Crystal record: BaCeNCl3 (Ima2)

The starting structure is that of Pr2NCl3 (Ibam), with Pr replaced by equal parts of Ba and Ce in one ordered arrangement.

Method
Structure relaxed by PBE in the program VASP. Relaxed separately: the machine-learned potential PET-OMat-S.

Computing times, on virtual CPUs of a shared server
Method | k-points | One run
PBE (VASP) | 5×5×5 | 5.6 min on 12 CPUs
PET-OMat-S | n/a | under 1 s on 1 CPU
One run is the wall time to compute the 12-atom cell from scratch, at fixed geometry with those k-points, plus any analysis of its bands, orbitals and charges, which differs between methods.

A machine-learned potential finds that this structure, once disturbed, distorts and gains at least 13 meV per atom.

Structure
The crystal is orthorhombic (Ima2). Its primitive cell in POSCAR format:
BaCeNCl3
1.0
-3.1111 -3.4185 -7.4153
3.1111 3.4185 -7.4153
3.1111 -3.4185 7.4153
N Cl Ba Ce
2 6 2 2
Direct
0.7645 0.2645 0.5
0.7645 0.7645 0
0.2699 0.2699 0
0.2699 0.7699 0.5
0.3457 0.813 0.0327
0.114 0.184 0.43
0.754 0.684 0.57
0.7803 0.313 0.9673
0.8622 0.8874 0.4748
0.4126 0.3874 0.5252
0.6785 0.0812 0.0973
0.9839 0.5812 0.9027

Ce has 6 Cl at 2.74 to 3.55 and 2 N at 2.12 Å.

Stability
At 0 K, PET-OMat-S finds it unstable, with imaginary vibration at the zone centre (down to 49i cm⁻¹).

Properties
Band gap (eV): PBE gives 1.38
Formation energy (eV/atom): PBE gives −2.019, PET-OMat-S gives −2.165
Volume per atom (Å³): PBE gives 26.29, PET-OMat-S gives 26.31

In PBE the gap is direct; the valence edge is mainly N p, Ce f and Cl p; the conduction edge is mainly Ce f.